Relaxed structures: RuB2

One point defect at a time was put into RuB2: Ru vacancy; B interstitial; O interstitial. The perfect cell has 24 atoms. Its lattice was held, and the atoms relaxed.

A neutral O interstitial in RuB2 (Pmmn), 24-atom cell, relaxed in r2SCAN (VASP):
{"group": "Fmm2", "cell": {"a": 9.291, "b": 11.483, "c": 8.08}, "sites": [["B", "8d", 0.1001, 0, 0.054], ["B", "8d", 0.1306, 0, 0.5887], ["B", "16e", 0.0971, 0.2469, 0.5606], ["B", "16e", 0.1513, 0.1275, 0.1962], ["B", "16e", 0.1557, 0.1292, 0.7035], ["O", "4a", 0, 0, 0.5118], ["Ru", "4a", 0, 0, 0.2752], ["Ru", "4a", 0, 0, 0.8146], ["Ru", "8c", 0, 0.2469, 0.3026], ["Ru", "16e", 0.2446, 0.1282, 0.9552]]}

A neutral O interstitial in RuB2 (Pmmn), 24-atom cell, relaxed in PBEsol (Quantum ESPRESSO):
{"group": "Fmm2", "cell": {"a": 9.249, "b": 11.399, "c": 8.046}, "sites": [["B", "8d", 0.1002, 0, 0.0542], ["B", "8d", 0.1317, 0, 0.5891], ["B", "16e", 0.0972, 0.2472, 0.5604], ["B", "16e", 0.1514, 0.1273, 0.1961], ["B", "16e", 0.1553, 0.1297, 0.7036], ["O", "4a", 0, 0, 0.5126], ["Ru", "4a", 0, 0, 0.2766], ["Ru", "4a", 0, 0, 0.8148], ["Ru", "8c", 0, 0.2471, 0.3035], ["Ru", "16e", 0.2449, 0.1281, 0.9541]]}
